Computed properties of NbPt5Cu2 (I4/mmm)

The starting structure is a calculated one from the Alexandria database (agm005961956).

Method
Structure relaxed by r2SCAN in the program VASP. Also run on that structure: the hybrid HSE06 (VASP) and RPA@r2SCAN (VASP). Relaxed separately: the machine-learned potential PET-OMAD-S.

Computing times, on virtual CPUs of a shared Intel Xeon server
Method | k-points | One run
r2SCAN (VASP) | 10×10×10 | not given
r2SCAN (GPAW) | 10×10×10 | 16 min on 8 CPUs
MS-PBEl (VASP) | 10×10×10 | not given
LAK (VASP) | 10×10×10 | not given
HSE06 (VASP) | 8×8×8 | not given
RPA@r2SCAN (VASP) | n/a | not given
PET-OMAD-S | n/a | under 1 s on 1 CPU
One run is the wall time to compute the 8-atom cell from scratch, at fixed geometry with those k-points, plus any analysis of its bands, orbitals and charges, which differs between methods. HSE06 (VASP) takes its exact exchange from every second k-point along each axis. The RPA's time for a cell covers about twenty starts of its program, on the primitive cell and several k-meshes, which count as one run.

The RPA's numerical error is about 5 meV per atom in a crystal with a clear gap and 15 in one without, or at times three times that, so it doesn't resolve smaller differences. HSE06 tends to make a metal's bands too wide and its moments too large, so a GGA is often nearer to measurement. The density of states is a broadened average over interpolated bands, and can be 20% or more from the value at the Fermi level itself. A review of the runs doubts the density of states, as the average over energy may be far from the value at the Fermi level itself, and can even change the other way.

Properties
Property | Method and value
Formation energy (eV/atom) | r2SCAN gives −0.456, RPA@r2SCAN gives −0.444, PET-OMAD-S gives −0.432
Volume per atom (Å³) | r2SCAN gives 14.58, PET-OMAD-S gives 14.31
Bulk modulus (GPa) | PET-OMAD-S gives 222
Density of states at E_F (states/eV per atom) | r2SCAN gives 0.43, HSE06 gives 0.27

It has no band gap in r2SCAN, and the states at the Fermi level are mainly Pt d. It has none in HSE06 either.

Stability
At 0 K, PET-OMAD-S finds no imaginary vibration in a supercell of 32 atoms.

Structure
The crystal is tetragonal (I4/mmm). Its primitive cell in POSCAR format:
NbPt5Cu2
1.0
0 -3.9881 0
-3.9881 0 0
1.9941 -1.9941 -7.3348
Cu Nb Pt
2 1 5
Direct
0.2523 0.7477 0.4955
0.7477 0.2523 0.5045
0 0 0
0.5 0.5 0
0.6309 0.8691 0.7383
0.3691 0.1309 0.2617
0.1309 0.3691 0.7383
0.8691 0.6309 0.2617